Computed properties of Ru2Co4NiPtAl8 (I4/mmm)

This crystal was built from RuCo2NiAl4 (P4/mmm; itself made from RuAl by substitution) by replacing 50% of the Ni by Pt in an ordered pattern.

How was it computed?
Structure relaxed by PBEsol in the program VASP. Relaxed separately: the hybrid HSE06 (our DFT code) and the machine-learned potential PET-OMat-S.

Computing times, on virtual CPUs of a shared AMD EPYC server
Method | k-points | One run
PBEsol (VASP) | 7×7×7 | not given
MVS (VASP) | 7×7×7 | not given
r2SCAN (our DFT code) | 7×7×7 | 52 s on 1 CPU
HSE06 (our DFT code) | 7×7×7 | 57 s on 12 CPUs
PET-OMat-S | n/a | under 1 s on 1 CPU
One run is the wall time to compute the 16-atom cell from scratch, at fixed geometry with those k-points, plus any analysis of its bands, orbitals and charges, which differs between methods.

The properties listed below are for a state with no moment on Co or Ni. HSE06 tends to make a metal's bands too wide and its moments too large, so a GGA is often nearer to measurement. The density of states is a broadened average over interpolated bands, and can be 20% or more from the value at the Fermi level itself.

Where are the atoms?
data_Ru2Co4NiPtAl8
_symmetry_space_group_name_H-M 'I4/mmm'
_symmetry_Int_Tables_number 139
_cell_length_a 8.157
_cell_length_b 8.157
_cell_length_c 5.896
_cell_angle_alpha 90
_cell_angle_beta 90
_cell_angle_gamma 90
loop_
_atom_site_label
_atom_site_fract_x
_atom_site_fract_y
_atom_site_fract_z
Al1 0 0.2532 0.2562
Co1 0.249 0.249 0
Pt1 0 0 0
Ni1 0 0 0.5
Ru1 0 0.5 0

What is known of its stability?
At 0 K, PBEsol in our DFT code finds no imaginary vibration at the zone centre.

What does the calculation predict?
Formation energy (eV/atom): PBEsol gives −0.684, HSE06 gives −0.693, PET-OMat-S gives −0.678
Volume per atom (Å³): PBEsol gives 12.26, HSE06 gives 12.21, PET-OMat-S gives 12.61
Bulk modulus (GPa): PET-OMat-S gives 178
Density of states within 0.4 eV of E_F (states/eV per atom): PBEsol gives 0.42, HSE06 gives 0.21
Shear modulus (GPa): PET-OMat-S gives 98
Debye temperature from elasticity (K): PET-OMat-S gives 515

It has no band gap in PBEsol. It has none in HSE06 either.